Relaxed structures: YCBr

The amount of N in a sheet of YCBr was varied, by putting it in place of one C atom in cells of 24 and 12 atoms. In each cell the atoms and the in-plane lattice relaxed.

N substituting for C in a sheet of YCBr, 12.5% N, relaxed in PBE (VASP):
24
Lattice="8.008 0.0408 0 -3.5904 6.6386 0 0 0 19.6627" pbc="T T F"
Br 1.766 0.955 6.504
Br 5.785 0.999 6.483
Br 4.003 4.295 6.483
Br -0.009 4.286 6.568
Y -0.107 2.052 8.404
Y 3.912 2.116 8.392
Y -1.932 5.426 8.404
Y 2.227 5.495 8.392
C 1.723 3.073 9.462
C 5.719 3.093 9.467
C -0.076 6.398 9.462
C 3.94 6.421 9.501
N 0.522 0.282 10.236
C 4.481 0.286 10.199
C -1.3 3.587 10.192
C 2.692 3.594 10.199
Y 6.333 1.245 11.249
Y 4.508 4.619 11.249
Y 2.233 1.208 11.272
Y 0.51 4.566 11.259
Br 4.395 2.377 13.089
Br 0.414 2.375 13.163
Br -1.376 5.686 13.163
Br 2.648 5.722 13.159

N substituting for C in a sheet of YCBr, 25% N, relaxed in PBE (VASP):
12
Lattice="6.2559 3.3835 0 -1.7891 3.3081 0 0 0 19.6627" pbc="T T F"
Br 4.064 4.336 6.487
Br 1.799 0.973 6.587
Y -0.122 2.072 8.441
Y 4.052 2.191 8.412
C 1.738 3.078 9.484
C 5.766 3.119 9.531
N 0.544 0.294 10.187
C 2.723 3.611 10.172
Y 2.248 1.216 11.235
Y 4.559 4.604 11.218
Br 0.392 2.35 13.143
Br 4.405 2.382 13.08
